Relaxed structures: InGa3Al2Sb6

In InGa3Al2Sb6, one Ga atom in 12 (6-fold site) was replaced by B or Ge. All runs used one cell of 48 atoms, in which the atoms and the lattice relaxed.

InGa3Al2Sb6 (P2), relaxed in PBEsol:
{"group": "P2", "cell": {"a": 7.636, "b": 3.194, "c": 11.744, "beta": 102.41}, "sites": [["Al", "2e", 0.167, 0.8749, 0.3345], ["Ga", "1c", 0.5, 0.878, 0], ["Ga", "2e", 0.3325, 0.3775, 0.6609], ["In", "1a", 0, 0.3759, 0], ["Sb", "1b", 0, 0.3726, 0.5], ["Sb", "1d", 0.5, 0.8753, 0.5], ["Sb", "2e", 0.1698, 0.8734, 0.82], ["Sb", "2e", 0.3387, 0.3734, 0.1785]]}

InGa3Al2Sb6 (P2), relaxed in r2SCAN:
{"group": "P2", "cell": {"a": 7.66, "b": 3.268, "c": 11.732, "beta": 101.95}, "sites": [["Al", "2e", 0.1674, 0.8733, 0.3348], ["Ga", "1c", 0.5, 0.8663, 0], ["Ga", "2e", 0.3328, 0.3712, 0.6619], ["In", "1a", 0, 0.3715, 0], ["Sb", "1b", 0, 0.3798, 0.5], ["Sb", "1d", 0.5, 0.8792, 0.5], ["Sb", "2e", 0.1684, 0.8774, 0.8193], ["Sb", "2e", 0.3372, 0.3797, 0.1794]]}

B substituting for Ga (6-fold site) in InGa3Al2Sb6 (P2), 1 in 12, relaxed in PBEsol:
48
Lattice="7.6252 -0.3196 6.3461 -7.6421 0.3402 6.3676 4.3123 -11.6573 -0.0241" pbc="T T T"
In -0.007 -0.064 1.362
Sb 2.171 -5.746 2.613
Sb 6.213 -9.667 2.685
Al 4.238 -7.688 2.702
Sb -2.04 -1.829 2.696
Al 0.035 -3.812 2.773
Sb 2.468 -9.377 4.083
Sb -1.66 -5.698 4.132
Ga -3.775 0.089 4.066
Sb 5.977 -5.975 4.193
Sb 1.909 -2.203 4.184
Ga 7.954 -7.963 4.413
Ga 3.976 -4.039 4.403
In 4.323 -11.635 4.5
Ga 0.322 -7.636 4.456
Ga -3.658 -3.736 4.458
Sb 2.145 -5.853 5.771
Sb -1.862 -2.009 5.83
Sb 6.194 -9.671 5.878
Sb -1.368 -9.433 5.868
Sb 5.754 -2.328 5.855
Al -3.574 -7.502 6.045
Al 0.225 -3.794 6.019
Ga 3.824 -0.164 5.961
B 0.201 -11.131 6.127
Al 3.978 -7.962 6.225
Al 7.994 -3.961 6.323
Sb 1.885 -9.926 7.233
Sb 9.909 -9.907 7.328
Sb 5.972 -5.981 7.257
Sb -1.66 -5.676 7.289
Sb 2.028 -2.07 7.339
Sb -5.183 -1.264 7.251
Ga -3.696 -3.675 7.548
Ga 0.364 -7.603 7.611
Ga 3.954 -4.066 7.627
In 4.256 -11.627 7.665
Ga 7.974 -7.909 7.676
Sb 6.335 -9.867 9.009
Sb 2.151 -5.907 8.967
Al 0.102 -3.952 8.999
Sb -1.913 -1.989 9.043
Al 4.308 -7.865 9.052
Ga 0.49 -11.473 9.516
Sb 2.43 -9.421 10.525
Sb 1.828 -2.283 10.472
In -0.016 -0.007 10.871
Sb 2.119 -5.788 12.141

Ge substituting for Ga (6-fold site) in InGa3Al2Sb6 (P2), 1 in 12, relaxed in PBEsol:
48
Lattice="7.6249 0.4351 6.3927 -7.6249 -0.4351 6.3927 3.1563 -11.3045 0" pbc="T T T"
Sb 1.576 -5.647 2
In 0.001 -0.002 1.995
Sb 1.295 -9.341 3.594
Al 3.369 -7.443 3.599
Sb -2.234 -5.87 3.601
Sb 5.391 -5.435 3.593
Al -0.214 -3.86 3.6
Sb 1.861 -1.962 3.606
Ga -3.812 -0.218 3.571
Ga 3.812 0.218 3.566
In 3.155 -11.301 5.191
Sb -2.426 -9.597 5.203
Sb 5.179 -9.141 5.196
Ga -0.45 -7.614 5.193
Ga 7.177 -7.182 5.198
Sb 1.583 -5.659 5.199
Ga -4.018 -4.125 5.193
Ga 3.605 -3.687 5.198
Sb -2.043 -2.143 5.203
Sb 5.602 -1.728 5.196
Sb 1.293 -9.34 6.796
Sb 8.919 -8.91 6.794
Al -4.248 -7.89 6.778
Al 3.383 -7.447 6.786
Sb -2.234 -5.87 6.795
Sb 5.391 -5.435 6.796
Al -0.221 -3.849 6.778
Al 7.398 -3.422 6.786
Sb -5.762 -2.399 6.796
Sb 1.863 -1.959 6.794
Ge -3.812 -0.218 6.811
Ga 3.812 0.218 6.791
In 3.155 -11.303 8.387
Sb -2.445 -9.576 8.389
Sb 5.168 -9.131 8.395
Ga -0.446 -7.617 8.391
Ga 7.179 -7.185 8.386
Sb 1.581 -5.657 8.392
Ga -4.022 -4.123 8.391
Ga 3.602 -3.684 8.386
Sb -2.023 -2.164 8.389
Sb 5.613 -1.738 8.395
Sb 1.295 -9.342 9.999
Al 3.371 -7.444 9.993
Al -0.212 -3.861 9.992
Sb 1.862 -1.963 9.986
Sb 1.573 -5.645 11.591
In 0.001 -0.003 11.584

Ge substituting for Ga (6-fold site) in InGa3Al2Sb6 (P2), 1 in 12, relaxed in r2SCAN (doubtful: the cells may differ in a second way, such as a distortion that only some of them made, so their differences needn't come from the stated change):
48
Lattice="7.6469 0.4642 6.5297 -7.6469 -0.4642 6.5297 3.1231 -11.3187 0" pbc="T T T"
In 3.118 -11.315 2.032
Sb 1.559 -5.657 2.054
Ga -3.823 -0.232 3.49
Ga 3.823 0.232 3.468
Sb 1.26 -9.351 3.681
Al 3.338 -7.438 3.735
Sb -2.262 -5.891 3.681
Sb 5.385 -5.427 3.668
Al -0.227 -3.872 3.724
Sb 1.855 -1.961 3.7
In 3.116 -11.311 5.297
Sb -2.42 -9.685 5.324
Sb 5.185 -9.18 5.31
Ga -0.493 -7.635 5.309
Ga 7.153 -7.167 5.3
Sb 1.567 -5.67 5.327
Ga -4.031 -4.148 5.309
Ga 3.617 -3.687 5.3
Sb -2.104 -2.097 5.324
Sb 5.585 -1.675 5.31
Al -4.273 -7.935 6.837
Al -0.251 -3.848 6.837
Sb 1.267 -9.356 6.949
Sb 8.915 -8.888 6.928
Al 3.372 -7.455 6.879
Al 7.398 -3.399 6.879
Sb -5.79 -2.427 6.949
Sb 1.855 -1.967 6.928
Sb -2.262 -5.891 6.953
Sb 5.385 -5.427 6.966
Ga 3.823 0.232 7.031
Ge -3.823 -0.232 7.111
Sb -2.573 -9.525 8.58
Sb 5.084 -9.073 8.584
Ga -0.465 -7.656 8.567
Ga 7.183 -7.199 8.554
Sb 1.564 -5.662 8.584
Ga -4.059 -4.127 8.567
Ga 3.587 -3.656 8.554
Sb -1.951 -2.258 8.58
Sb 5.686 -1.782 8.584
In 0.005 -0.004 8.562
Sb 1.268 -9.358 10.23
Sb 1.863 -1.967 10.211
Al 3.35 -7.447 10.254
Al -0.215 -3.881 10.265
In 0.007 -0.008 11.827
Sb 1.556 -5.648 11.857
